Relaxed structures: CaPd2Ga3

One point defect at a time was put into CaPd2Ga3: Pd vacancy; Ca interstitial. The perfect cell has 36 atoms. Its lattice was held, and the atoms relaxed.

CaPd2Ga3 (P6/mmm), relaxed in r2SCAN+D3(BJ)-ATM:
{"group": "P6/mmm", "cell": {"a": 5.361, "c": 4.212}, "sites": [["Ca", "1a", 0, 0, 0], ["Ga", "3g", 0, 0.5, 0.5], ["Pd", "2c", "1/3", "2/3", 0]]}

A neutral Pd vacancy in CaPd2Ga3 (P6/mmm), 36-atom cell, relaxed in r2SCAN:
{"group": "R32", "cell": {"a": 9.331, "c": 25.32}, "sites": [["Ca", "9d", 0, 0.6778, 0], ["Ca", "9e", 0, 0.6653, 0.5], ["Ga", "18f", 0.0002, 0.1629, 0.0821], ["Ga", "18f", 0.0006, 0.1686, 0.7496], ["Ga", "18f", 0.002, 0.1686, 0.5833], ["Pd", "3b", 0, 0, 0.5], ["Pd", "6c", 0, 0, 0.1688], ["Pd", "6c", 0, 0, 0.3335], ["Pd", "9d", 0, 0.3372, 0], ["Pd", "9e", 0, 0.3325, 0.5]]}

A neutral Pd vacancy in CaPd2Ga3 (P6/mmm), 36-atom cell, relaxed in PBEsol:
{"group": "R32", "cell": {"a": 9.286, "c": 25.152}, "sites": [["Ca", "9d", 0, 0.6654, 0], ["Ca", "9e", 0, 0.677, 0.5], ["Ga", "18f", 0.0004, 0.1631, 0.5817], ["Ga", "18f", 0.0013, 0.1687, 0.2498], ["Ga", "18f", 0.0023, 0.1686, 0.0833], ["Pd", "3a", 0, 0, 0], ["Pd", "6c", 0, 0, 0.1666], ["Pd", "6c", 0, 0, 0.3318], ["Pd", "9d", 0, 0.3328, 0], ["Pd", "9e", 0, 0.3382, 0.5]]}

A neutral Pd vacancy in CaPd2Ga3 (P6/mmm), 36-atom cell, relaxed in r2SCAN+D3(BJ)-ATM:
{"group": "R32", "cell": {"a": 9.285, "c": 25.272}, "sites": [["Ca", "9d", 0, 0.6778, 0], ["Ca", "9e", 0, 0.6654, 0.5], ["Ga", "18f", 0.0002, 0.1628, 0.0819], ["Ga", "18f", 0.0009, 0.1687, 0.7496], ["Ga", "18f", 0.0023, 0.1688, 0.5833], ["Pd", "3b", 0, 0, 0.5], ["Pd", "6c", 0, 0, 0.1686], ["Pd", "6c", 0, 0, 0.3335], ["Pd", "9d", 0, 0.3373, 0], ["Pd", "9e", 0, 0.3327, 0.5]]}

A neutral Ca interstitial in CaPd2Ga3 (P6/mmm), 36-atom cell, relaxed in r2SCAN:
{"group": "C2", "cell": {"a": 16.162, "b": 9.331, "c": 10.013, "beta": 122.55}, "sites": [["Ca", "2a", 0, 0.406, 0], ["Ca", "4c", 0.0812, 0.9149, 0.7436], ["Ca", "4c", 0.113, 0.4173, 0.3389], ["Ca", "4c", 0.2491, 0.9145, 0.2474], ["Ga", "2a", 0, 0.914, 0], ["Ga", "2b", 0, 0.4155, 0.5], ["Ga", "4c", 0.0847, 0.1604, 0.5095], ["Ga", "4c", 0.0851, 0.6713, 0.5109], ["Ga", "4c", 0.0908, 0.6877, 0.0004], ["Ga", "4c", 0.0941, 0.1334, 0.9998], ["Ga", "4c", 0.1596, 0.9157, 0.4898], ["Ga", "4c", 0.1848, 0.4159, 0.9999], ["Ga", "4c", 0.2492, 0.6667, 0.0001], ["Ga", "4c", 0.2494, 0.1661, 0.4988], ["Pd", "4c", 0.0782, 0.2543, 0.7544], ["Pd", "4c", 0.0784, 0.5764, 0.7539], ["Pd", "4c", 0.0812, 0.0953, 0.2447], ["Pd", "4c", 0.0819, 0.7372, 0.247], ["Pd", "4c", 0.2419, 0.2557, 0.2449], ["Pd", "4c", 0.2433, 0.5755, 0.2468]]}

A neutral Ca interstitial in CaPd2Ga3 (P6/mmm), 36-atom cell, relaxed in PBEsol:
{"group": "C2", "cell": {"a": 16.083, "b": 9.286, "c": 9.952, "beta": 122.6}, "sites": [["Ca", "2a", 0, 0.4034, 0], ["Ca", "4c", 0.0814, 0.9149, 0.7443], ["Ca", "4c", 0.113, 0.4179, 0.339], ["Ca", "4c", 0.2491, 0.9145, 0.2473], ["Ga", "2a", 0, 0.9137, 0], ["Ga", "2b", 0, 0.4157, 0.5], ["Ga", "4c", 0.0848, 0.1607, 0.5096], ["Ga", "4c", 0.0853, 0.6715, 0.5113], ["Ga", "4c", 0.0903, 0.6864, 0.0007], ["Ga", "4c", 0.0947, 0.1321, 0], ["Ga", "4c", 0.1596, 0.916, 0.4894], ["Ga", "4c", 0.1847, 0.4161, 0.9997], ["Ga", "4c", 0.2487, 0.6676, 0], ["Ga", "4c", 0.2493, 0.1665, 0.4987], ["Pd", "4c", 0.0781, 0.2542, 0.7539], ["Pd", "4c", 0.0782, 0.5768, 0.7533], ["Pd", "4c", 0.0811, 0.0957, 0.2449], ["Pd", "4c", 0.082, 0.7374, 0.2477], ["Pd", "4c", 0.2421, 0.256, 0.2454], ["Pd", "4c", 0.2437, 0.5754, 0.2474]]}

A neutral Ca interstitial in CaPd2Ga3 (P6/mmm), 36-atom cell, relaxed in r2SCAN+D3(BJ)-ATM:
{"group": "C2", "cell": {"a": 16.082, "b": 9.285, "c": 9.985, "beta": 122.47}, "sites": [["Ca", "2a", 0, 0.4088, 0], ["Ca", "4c", 0.0811, 0.9149, 0.7434], ["Ca", "4c", 0.1126, 0.4165, 0.3379], ["Ca", "4c", 0.2495, 0.9147, 0.2483], ["Ga", "2a", 0, 0.9143, 0], ["Ga", "2b", 0, 0.4153, 0.5], ["Ga", "4c", 0.0847, 0.1602, 0.5095], ["Ga", "4c", 0.085, 0.6709, 0.5105], ["Ga", "4c", 0.0914, 0.6893, 0.0003], ["Ga", "4c", 0.0937, 0.1344, 0], ["Ga", "4c", 0.1597, 0.9155, 0.49], ["Ga", "4c", 0.1849, 0.4156, 0.9998], ["Ga", "4c", 0.2494, 0.6662, 0.0001], ["Ga", "4c", 0.2496, 0.1657, 0.4992], ["Pd", "4c", 0.0785, 0.2539, 0.7544], ["Pd", "4c", 0.0786, 0.5765, 0.754], ["Pd", "4c", 0.0813, 0.0945, 0.245], ["Pd", "4c", 0.0818, 0.7372, 0.2466], ["Pd", "4c", 0.2424, 0.2553, 0.2452], ["Pd", "4c", 0.2433, 0.5754, 0.2465]]}
